Relaxed structures: NiCo4Ge2

Biaxial strain was applied to NiCo4Ge2 in the (0001) plane. Positive strain is tensile. Indices refer to the conventional cell of the ordered crystal (R-3m). The atoms and the rest of the lattice relaxed, so that the only stress is the imposed one.

NiCo4Ge2 (R-3m), spin-polarized, relaxed in PBEsol:
{"group": "R-3m", "cell": {"a": 3.872, "c": 18.989}, "sites": [["Co", "6c", 0, 0, 0.1252], ["Co", "6c", 0, 0, 0.3748], ["Ge", "6c", 0, 0, 0.2472], ["Ni", "3a", 0, 0, 0]]}

NiCo4Ge2 (R-3m), spin-polarized, relaxed in r2SCAN (doubtful):
{"group": "R-3m", "cell": {"a": 3.892, "c": 19.229}, "sites": [["Co", "6c", 0, 0, 0.1249], ["Co", "6c", 0, 0, 0.3743], ["Ge", "6c", 0, 0, 0.2454], ["Ni", "3a", 0, 0, 0]]}

NiCo4Ge2 (R-3m), -1.5% biaxial strain in the (0001) plane, spin-polarized, relaxed in PBEsol:
{"group": "R-3m", "cell": {"a": 3.814, "c": 19.18}, "sites": [["Co", "6c", 0, 0, 0.1255], ["Co", "6c", 0, 0, 0.3745], ["Ge", "6c", 0, 0, 0.2468], ["Ni", "3a", 0, 0, 0]]}

NiCo4Ge2 (R-3m), -1.5% biaxial strain in the (0001) plane, spin-polarized, relaxed in r2SCAN (doubtful):
{"group": "R-3m", "cell": {"a": 3.833, "c": 19.402}, "sites": [["Co", "6c", 0, 0, 0.1251], ["Co", "6c", 0, 0, 0.3741], ["Ge", "6c", 0, 0, 0.245], ["Ni", "3a", 0, 0, 0]]}

NiCo4Ge2 (R-3m), -0.75% biaxial strain in the (0001) plane, spin-polarized, relaxed in PBEsol:
{"group": "R-3m", "cell": {"a": 3.843, "c": 19.081}, "sites": [["Co", "6c", 0, 0, 0.1253], ["Co", "6c", 0, 0, 0.3747], ["Ge", "6c", 0, 0, 0.247], ["Ni", "3a", 0, 0, 0]]}

NiCo4Ge2 (R-3m), -0.75% biaxial strain in the (0001) plane, spin-polarized, relaxed in r2SCAN (doubtful):
{"group": "R-3m", "cell": {"a": 3.863, "c": 19.313}, "sites": [["Co", "6c", 0, 0, 0.125], ["Co", "6c", 0, 0, 0.3742], ["Ge", "6c", 0, 0, 0.2452], ["Ni", "3a", 0, 0, 0]]}

NiCo4Ge2 (R-3m), +0.75% biaxial strain in the (0001) plane, spin-polarized, relaxed in PBEsol:
{"group": "R-3m", "cell": {"a": 3.901, "c": 18.903}, "sites": [["Co", "6c", 0, 0, 0.1251], ["Co", "6c", 0, 0, 0.375], ["Ge", "6c", 0, 0, 0.2475], ["Ni", "3a", 0, 0, 0]]}

NiCo4Ge2 (R-3m), +0.75% biaxial strain in the (0001) plane, spin-polarized, relaxed in r2SCAN (doubtful):
{"group": "R-3m", "cell": {"a": 3.921, "c": 19.156}, "sites": [["Co", "6c", 0, 0, 0.1249], ["Co", "6c", 0, 0, 0.3745], ["Ge", "6c", 0, 0, 0.2456], ["Ni", "3a", 0, 0, 0]]}

NiCo4Ge2 (R-3m), +1.5% biaxial strain in the (0001) plane, spin-polarized, relaxed in PBEsol:
{"group": "R-3m", "cell": {"a": 3.93, "c": 18.821}, "sites": [["Co", "6c", 0, 0, 0.1251], ["Co", "6c", 0, 0, 0.3752], ["Ge", "6c", 0, 0, 0.2477], ["Ni", "3a", 0, 0, 0]]}

NiCo4Ge2 (R-3m), +1.5% biaxial strain in the (0001) plane, spin-polarized, relaxed in r2SCAN (doubtful):
{"group": "R-3m", "cell": {"a": 3.95, "c": 19.139}, "sites": [["Co", "6c", 0, 0, 0.1254], ["Co", "6c", 0, 0, 0.3746], ["Ge", "6c", 0, 0, 0.2461], ["Ni", "3a", 0, 0, 0]]}

NiCo4Ge2 (R-3m), +1.5% biaxial strain in the (0001) plane, other dimensions held, spin-polarized, relaxed in PBEsol:
{"group": "R-3m", "cell": {"a": 3.93, "c": 18.99}, "sites": [["Co", "6c", 0, 0, 0.1249], ["Co", "6c", 0, 0, 0.3746], ["Ge", "6c", 0, 0, 0.2474], ["Ni", "3a", 0, 0, 0]]}

NiCo4Ge2 (R-3m), +1.5% biaxial strain in the (0001) plane, other dimensions held, spin-polarized, relaxed in r2SCAN (doubtful):
{"group": "R-3m", "cell": {"a": 3.95, "c": 19.23}, "sites": [["Co", "6c", 0, 0, 0.1254], ["Co", "6c", 0, 0, 0.3744], ["Ge", "6c", 0, 0, 0.2459], ["Ni", "3a", 0, 0, 0]]}
